Monoclinic CoCuPt2Ni4Al4 from first principles

This crystal was modelled from CoPtNi2Al2 (Amm2; itself made from NiAl by substitution) by replacing 50% of the Co by Cu in an ordered pattern.

How was it computed?
We optimised the atoms and lattice with plane-wave r2SCAN in our DFT code, keeping the symmetry. For comparison we relaxed it with the hybrid HSE06 (our DFT code).

Computing times, on virtual CPUs of a shared AMD EPYC server
Method | k-points | One run
r2SCAN (our DFT code) | 6×6×5 | 1.9 min on 1 CPU
rMS-RPBEl (VASP) | 6×6×5 | not given
r2SCAN+rVV10 (our DFT code) | 6×6×5 | 67 s on 1 CPU
HSE06 (our DFT code) | 6×6×5 | 1.7 min on 6 CPUs
One run is the wall time to compute the 12-atom cell from scratch, at fixed geometry with those k-points, plus any analysis of its bands, orbitals and charges, which differs between methods.

The properties listed below are for a state with no moment on Co or Ni. HSE06 tends to make a metal's bands too wide and its moments too large, so a GGA is often nearer to measurement. The density of states is a broadened average over interpolated bands, and can be 20% or more from the value at the Fermi level itself.

Where are the atoms?
data_CoCuPt2Ni4Al4
_symmetry_space_group_name_H-M 'Cm'
_symmetry_Int_Tables_number 8
_cell_length_a 7.433
_cell_length_b 7.099
_cell_length_c 5.886
_cell_angle_alpha 90
_cell_angle_beta 108.41
_cell_angle_gamma 90
loop_
_atom_site_label
_atom_site_fract_x
_atom_site_fract_y
_atom_site_fract_z
Al1 0.4208 0.2365 0.6826
Al2 0.0805 0.2457 0.3213
Cu1 0.8339 0 0.341
Co1 0.3364 0 0.3441
Ni1 0.9984 0 0.9912
Ni2 0.5026 0 0.0113
Ni3 0.6709 0 0.6532
Ni4 0.1549 0 0.6522
Pt1 0.2502 0.2495 0.9996

What does the calculation predict?
Property | Method and value
Formation energy (eV/atom) | r2SCAN gives −0.500, HSE06 gives −0.498
Volume per atom (Å³) | r2SCAN gives 12.28, HSE06 gives 12.28
Bulk modulus (GPa) | r2SCAN gives 195, HSE06 gives 187
Density of states within 0.4 eV of E_F (states/eV per atom) | r2SCAN gives 0.54, HSE06 gives 0.33

It has no band gap in r2SCAN, and the states at the Fermi level are mainly Ni d and Co d. It has none in HSE06 either. The force field EAM disagrees on the bulk modulus, giving 123 GPa.

What is known of its stability?
At 0 K, PBEsol in our DFT code finds no imaginary vibration at the zone centre. Its r2SCAN energy of mixing from CoPtNi2Al2 and CuPtNi2Al2 in the Amm2 structure is +5 meV/atom.